Computed properties of Ti2FeCu9 (P4/mmm)

This crystal was built from Zr2FeNi9 (P4/mmm) by replacing Zr by Ti, then replacing Ni by Cu.

The DFT code relaxed the cell in PBEsol, with the DFT code's soft PAW datasets, plane waves to 420 eV, Gaussian smearing of 0.1 eV. A copy was also relaxed with the hybrid HSE06 and the machine-learned potential PET-OMat-S.

Computing times, on virtual CPUs of a shared AMD EPYC server
Method | k-points | One run
PBEsol | 8×8×3 | 91 s on 1 CPU
r2SCAN | 8×8×3 | 90 s on 1 CPU
HSE06 | 8×8×3 | 72 s on 16 CPUs
PET-OMat-S | n/a | under 1 s on 1 CPU
One run is the wall time to compute the 12-atom cell from scratch, at fixed geometry with those k-points, plus any analysis of its bands, orbitals and charges, which differs between methods.

PBEsol: This metal's shear constants change too much with the k-mesh or smearing to give. HSE06 tends to make a metal's bands too wide and its moments too large, so a GGA is often nearer to measurement. The spins were started parallel, and another order may lie lower.

The crystal is tetragonal (P4/mmm). Its primitive cell in extended XYZ format, in Å:
12
Lattice="3.6877 0 0 0 3.6877 0 0 0 10.8971" pbc="T T T"
Fe 0 0 0
Cu 1.844 1.844 0
Cu 0 1.844 5.449
Cu 1.844 0 5.449
Cu 1.844 1.844 3.578
Cu 1.844 1.844 7.319
Cu 0 1.844 1.725
Cu 0 1.844 9.172
Cu 1.844 0 1.725
Cu 1.844 0 9.172
Ti 0 0 3.559
Ti 0 0 7.338

Method | Formation energy (eV/atom) | Spin moment per atom (μB) | Volume per atom (Å³) | Bulk modulus (GPa)
PBEsol | 0.150 | 0.30 | 12.35 | 154
HSE06 | n/a | 0.64 | n/a | n/a
PET-OMat-S | 0.131 | n/a | 12.83 | 137

It has no band gap in PBEsol. It has none in HSE06 either. With 11×11×4 k-points in place of 8×8×3, PBEsol converged to another spin state. The force field EAM disagrees on the bulk modulus, giving 59 GPa.

At 0 K, PBEsol finds no imaginary vibration at the zone centre, though r2SCAN in a DFT program finds it unstable, with imaginary vibration at the zone centre (down to 208i cm⁻¹). In PBEsol it is unstable against its elements.